Relaxed structures: BaMn2Sb2

A uniaxial stress strained BaMn2Sb2 along [100]. Positive strain is tensile. The atoms and the rest of the lattice relaxed, so that the only stress is the imposed one.

BaMn2Sb2 (I4/mmm), spin-polarized, not the ground state, relaxed in r2SCAN (doubtful):
{"group": "I4/mmm", "cell": {"a": 4.494, "c": 14.229}, "sites": [["Ba", "2a", 0, 0, 0], ["Mn", "4d", 0, 0.5, 0.25], ["Sb", "4e", 0, 0, 0.3666]]}

BaMn2Sb2 (I4/mmm), spin-polarized, not the ground state, relaxed in HSE06 (doubtful):
{"group": "I4/mmm", "cell": {"a": 4.535, "c": 14.437}, "sites": [["Ba", "2a", 0, 0, 0], ["Mn", "4d", 0, 0.5, 0.25], ["Sb", "4e", 0, 0, 0.3683]]}

BaMn2Sb2 (I4/mmm), spin-polarized, not the ground state, relaxed in HSE12s (doubtful):
{"group": "I4/mmm", "cell": {"a": 4.552, "c": 14.569}, "sites": [["Ba", "2a", 0, 0, 0], ["Mn", "4d", 0, 0.5, 0.25], ["Sb", "4e", 0, 0, 0.3687]]}

BaMn2Sb2 (I4/mmm), +1% uniaxial strain along [100], spin-polarized, not the ground state, relaxed in PBEsol:
{"group": "Immm", "cell": {"a": 4.435, "b": 4.476, "c": 12.473}, "sites": [["Ba", "2a", 0, 0, 0], ["Mn", "4j", 0, 0.5, 0.2511], ["Sb", "4i", 0, 0, 0.3645]]}

BaMn2Sb2 (I4/mmm), +1% uniaxial strain along [100], spin-polarized, not the ground state, relaxed in HSE06 (doubtful):
{"group": "Immm", "cell": {"a": 4.533, "b": 4.581, "c": 14.363}, "sites": [["Ba", "2a", 0, 0, 0], ["Mn", "4j", 0, 0.5, 0.2508], ["Sb", "4i", 0, 0, 0.3681]]}

BaMn2Sb2 (I4/mmm), +2% uniaxial strain along [100], spin-polarized, not the ground state, relaxed in PBEsol:
{"group": "Immm", "cell": {"a": 4.438, "b": 4.521, "c": 12.376}, "sites": [["Ba", "2a", 0, 0, 0], ["Mn", "4j", 0, 0.5, 0.2521], ["Sb", "4i", 0, 0, 0.3643]]}

BaMn2Sb2 (I4/mmm), +2% uniaxial strain along [100], spin-polarized, not the ground state, relaxed in r2SCAN (doubtful):
{"group": "Immm", "cell": {"a": 4.492, "b": 4.584, "c": 14.072}, "sites": [["Ba", "2a", 0, 0, 0], ["Mn", "4j", 0, 0.5, 0.2516], ["Sb", "4i", 0, 0, 0.3664]]}

BaMn2Sb2 (I4/mmm), +2% uniaxial strain along [100], spin-polarized, not the ground state, relaxed in HSE06 (doubtful):
{"group": "Immm", "cell": {"a": 4.53, "b": 4.627, "c": 14.301}, "sites": [["Ba", "2a", 0, 0, 0], ["Mn", "4j", 0, 0.5, 0.2514], ["Sb", "4i", 0, 0, 0.368]]}

BaMn2Sb2 (I4/mmm), +3% uniaxial strain along [100], spin-polarized, not the ground state, relaxed in PBEsol:
{"group": "Immm", "cell": {"a": 4.442, "b": 4.565, "c": 12.285}, "sites": [["Ba", "2a", 0, 0, 0], ["Mn", "4j", 0, 0.5, 0.253], ["Sb", "4i", 0, 0, 0.3641]]}

BaMn2Sb2 (I4/mmm), +3% uniaxial strain along [100], spin-polarized, not the ground state, relaxed in HSE06 (doubtful):
{"group": "Immm", "cell": {"a": 4.529, "b": 4.672, "c": 14.237}, "sites": [["Ba", "2a", 0, 0, 0], ["Mn", "4j", 0, 0.5, 0.252], ["Sb", "4i", 0, 0, 0.3678]]}

BaMn2Sb2 (I4/mmm), +3% uniaxial strain along [100], spin-polarized, not the ground state, relaxed in HSE12s (doubtful):
{"group": "Immm", "cell": {"a": 4.544, "b": 4.689, "c": 14.412}, "sites": [["Ba", "2a", 0, 0, 0], ["Mn", "4j", 0, 0.5, 0.2519], ["Sb", "4i", 0, 0, 0.3681]]}

BaMn2Sb2 (I4/mmm), +3% uniaxial strain along [100], other dimensions held, spin-polarized, not the ground state, relaxed in PBEsol:
{"group": "Immm", "cell": {"a": 4.432, "b": 4.565, "c": 12.578}, "sites": [["Ba", "2a", 0, 0, 0], ["Mn", "4j", 0, 0.5, 0.2531], ["Sb", "4i", 0, 0, 0.3632]]}

BaMn2Sb2 (I4/mmm), +3% uniaxial strain along [100], other dimensions held, spin-polarized, not the ground state, relaxed in HSE06 (doubtful):
{"group": "Immm", "cell": {"a": 4.536, "b": 4.672, "c": 14.429}, "sites": [["Ba", "2a", 0, 0, 0], ["Mn", "4j", 0, 0.5, 0.2518], ["Sb", "4i", 0, 0, 0.3671]]}
